Relaxed structures: SnGe5Si8

In SnGe5Si8, one Ge atom in 10 (site 3 of 5) was replaced by C, P or As. All runs used one cell of 28 atoms, in which the atoms and the lattice relaxed.

SnGe5Si8 (Imm2), relaxed in r2SCAN (VASP):
{"group": "Imm2", "cell": {"a": 3.95, "b": 3.956, "c": 39.265}, "sites": [["Ge", "2a", 0, 0, 0.0754], ["Ge", "2a", 0, 0, 0.2182], ["Ge", "2a", 0, 0, 0.6449], ["Ge", "2b", 0, 0.5, 0.6815], ["Ge", "2b", 0, 0.5, 0.8221], ["Si", "2a", 0, 0, 0.3573], ["Si", "2a", 0, 0, 0.4924], ["Si", "2a", 0, 0, 0.7869], ["Si", "2a", 0, 0, 0.925], ["Si", "2b", 0, 0.5, 0.1099], ["Si", "2b", 0, 0.5, 0.2532], ["Si", "2b", 0, 0.5, 0.391], ["Si", "2b", 0, 0.5, 0.9589], ["Sn", "2b", 0, 0.5, 0.5332]]}

SnGe5Si8 (Imm2), relaxed in PBEsol (GPAW):
{"group": "Imm2", "cell": {"a": 3.952, "b": 3.961, "c": 39.249}, "sites": [["Ge", "2a", 0, 0, 0.0751], ["Ge", "2a", 0, 0, 0.2183], ["Ge", "2a", 0, 0, 0.6449], ["Ge", "2b", 0, 0.5, 0.6815], ["Ge", "2b", 0, 0.5, 0.8223], ["Si", "2a", 0, 0, 0.3576], ["Si", "2a", 0, 0, 0.4923], ["Si", "2a", 0, 0, 0.787], ["Si", "2a", 0, 0, 0.925], ["Si", "2b", 0, 0.5, 0.1097], ["Si", "2b", 0, 0.5, 0.2534], ["Si", "2b", 0, 0.5, 0.3911], ["Si", "2b", 0, 0.5, 0.9588], ["Sn", "2b", 0, 0.5, 0.5329]]}

C substituting for Ge (site 3 of 5) in SnGe5Si8 (Imm2), 1 in 10, relaxed in r2SCAN (VASP):
28
Lattice="3.9055 3.8879 0 3.9057 -3.8881 0 1.9527 1.944 -19.302" pbc="T T T"
Si 3.905 3.888 -19.201
Si 3.906 0 -19.039
Si 7.814 1.908 -17.792
Si 3.902 1.98 -17.792
Si 5.858 1.944 -16.454
Si 1.953 1.944 -16.438
Si 5.846 0.009 -15.096
Si 5.87 3.879 -15.096
Si 3.905 3.888 -13.769
Si 3.906 0 -13.749
Ge 3.88 1.948 -12.36
Ge 7.837 1.939 -12.36
Si 5.858 1.944 -11.023
Si 1.953 1.944 -10.91
Si 5.856 0.066 -9.629
Si 5.86 3.822 -9.629
Ge 3.906 0 -8.238
Ge 3.905 3.888 -8.241
Ge 4.135 -1.945 -6.787
Ge 3.677 1.945 -6.787
C 1.953 1.944 -5.562
Ge 5.858 1.944 -5.567
Si 5.859 -0.283 -4.461
Si 1.953 0.283 -4.461
Ge 3.906 0 -3.113
Ge 3.905 3.888 -3.11
Sn 3.813 -1.942 -1.433
Sn 3.998 1.942 -1.433

C substituting for Ge (site 3 of 5) in SnGe5Si8 (Imm2), 1 in 10, relaxed in PBEsol (GPAW):
28
Lattice="3.9084 3.89 0 3.9082 -3.8899 0 1.9542 1.945 -19.2823" pbc="T T T"
Si 3.908 3.89 -19.207
Si 3.908 0 -19.007
Si 7.822 1.897 -17.78
Si 3.903 1.993 -17.78
Si 1.954 1.945 -16.425
Si 5.862 1.945 -16.448
Si 5.846 0.012 -15.087
Si 5.879 3.878 -15.087
Si 3.908 3.89 -13.768
Si 3.908 0 -13.737
Ge 7.851 1.937 -12.348
Ge 3.874 1.953 -12.348
Si 5.862 1.945 -11.02
Si 1.954 1.945 -10.881
Si 5.859 0.074 -9.615
Si 5.866 3.816 -9.615
Ge 3.908 0 -8.219
Ge 3.908 3.89 -8.224
Ge 4.145 -1.946 -6.766
Ge 3.671 1.946 -6.766
C 1.954 1.945 -5.557
Ge 5.862 1.945 -5.546
Si 5.863 -0.297 -4.46
Si 1.954 0.297 -4.46
Ge 3.908 0 -3.11
Ge 3.908 3.89 -3.106
Sn 3.8 -1.942 -1.434
Sn 4.017 1.942 -1.434

P substituting for Ge (site 3 of 5) in SnGe5Si8 (Imm2), 1 in 10, relaxed in r2SCAN (VASP):
28
Lattice="3.9545 3.9395 0 3.9478 -3.9327 0 1.9773 1.9697 -19.521" pbc="T T T"
Si 3.955 3.939 -19.253
Si 3.951 0.003 -19.209
Si 3.952 1.981 -17.92
Si 7.905 1.965 -17.92
Si 1.977 1.97 -16.59
Si 5.928 1.973 -16.593
Si 5.924 0.007 -15.26
Si 5.933 3.94 -15.26
Si 3.955 3.939 -13.952
Si 3.951 0.003 -13.946
Ge 3.948 1.973 -12.565
Ge 7.909 1.973 -12.565
Si 1.977 1.97 -11.17
Si 5.928 1.973 -11.198
Si 5.926 0.023 -9.871
Si 5.931 3.923 -9.871
Ge 3.951 0.003 -8.505
Ge 3.955 3.939 -8.508
Ge 3.96 -1.966 -7.068
Ge 3.942 1.972 -7.068
P 1.977 1.97 -5.654
Ge 5.928 1.973 -5.64
Si 1.974 0.046 -4.321
Si 5.928 -0.039 -4.321
Ge 3.951 0.003 -2.986
Ge 3.955 3.939 -2.983
Sn 3.922 -1.963 -1.309
Sn 3.98 1.97 -1.309

P substituting for Ge (site 3 of 5) in SnGe5Si8 (Imm2), 1 in 10, relaxed in PBEsol (GPAW):
28
Lattice="3.9557 3.9438 0 3.9529 -3.941 0 1.9779 1.9719 -19.4964" pbc="T T T"
Si 3.954 0.001 -19.175
Si 3.956 3.944 -19.233
Si 3.954 1.986 -17.897
Si 7.91 1.961 -17.897
Si 1.978 1.972 -16.571
Si 5.932 1.973 -16.576
Si 5.927 0.005 -15.249
Si 5.937 3.942 -15.249
Si 3.954 0.001 -13.937
Si 3.956 3.944 -13.946
Ge 3.947 1.975 -12.557
Ge 7.917 1.972 -12.557
Si 1.978 1.972 -11.155
Si 5.932 1.973 -11.192
Si 5.93 0.023 -9.865
Si 5.934 3.923 -9.865
Ge 3.954 0.001 -8.495
Ge 3.956 3.944 -8.498
Ge 3.967 -1.971 -7.056
Ge 3.942 1.974 -7.056
P 1.978 1.972 -5.645
Ge 5.932 1.973 -5.625
Si 5.932 -0.048 -4.311
Si 1.976 0.05 -4.311
Ge 3.954 0.001 -2.967
Ge 3.956 3.944 -2.964
Sn 3.92 -1.969 -1.3
Sn 3.988 1.972 -1.3

As substituting for Ge (site 3 of 5) in SnGe5Si8 (Imm2), 1 in 10, relaxed in r2SCAN (VASP):
28
Lattice="3.9621 3.9553 0 3.9557 -3.9489 0 1.9811 1.9777 -19.5939" pbc="T T T"
Si 3.959 0.003 -19.268
Si 3.962 3.955 -19.278
Si 3.961 1.981 -17.967
Si 7.919 1.981 -17.967
Si 1.981 1.978 -16.641
Si 5.94 1.981 -16.642
Si 5.938 0.005 -15.318
Si 5.942 3.957 -15.318
Si 3.959 0.003 -14.009
Si 3.962 3.955 -14.01
Ge 3.961 1.98 -12.633
Ge 7.919 1.982 -12.633
Si 1.981 1.978 -11.253
Si 5.94 1.981 -11.257
Si 5.938 0.01 -9.946
Si 5.942 3.952 -9.946
Ge 3.959 0.003 -8.582
Ge 3.962 3.955 -8.585
Ge 3.912 -1.974 -7.154
Ge 4.006 1.98 -7.154
As 1.981 1.978 -5.679
Ge 5.94 1.981 -5.664
Si 1.979 -0.019 -4.28
Si 5.939 0.025 -4.28
Ge 3.959 0.003 -2.948
Ge 3.962 3.955 -2.946
Sn 3.949 -1.972 -1.277
Sn 3.969 1.979 -1.277

As substituting for Ge (site 3 of 5) in SnGe5Si8 (Imm2), 1 in 10, relaxed in PBEsol (GPAW):
28
Lattice="3.9652 3.9589 0 3.9581 -3.9518 0 1.9826 1.9795 -19.5875" pbc="T T T"
Si 3.962 0.004 -19.255
Si 3.965 3.959 -19.271
Si 3.963 1.985 -17.959
Si 7.925 1.981 -17.959
Si 1.983 1.979 -16.638
Si 5.944 1.983 -16.64
Si 5.941 0.006 -15.32
Si 5.947 3.96 -15.32
Si 3.962 0.004 -14.014
Si 3.965 3.959 -14.016
Ge 3.963 1.982 -12.637
Ge 7.925 1.984 -12.637
Si 1.983 1.979 -11.252
Si 5.944 1.983 -11.259
Si 5.942 0.012 -9.95
Si 5.947 3.955 -9.95
Ge 3.962 0.004 -8.582
Ge 3.965 3.959 -8.585
Ge 3.916 -1.975 -7.151
Ge 4.007 1.982 -7.151
As 1.983 1.979 -5.675
Ge 5.944 1.983 -5.657
Si 1.98 -0.015 -4.271
Si 5.943 0.022 -4.271
Ge 3.962 0.004 -2.93
Ge 3.965 3.959 -2.928
Sn 3.949 -1.973 -1.268
Sn 3.975 1.981 -1.268
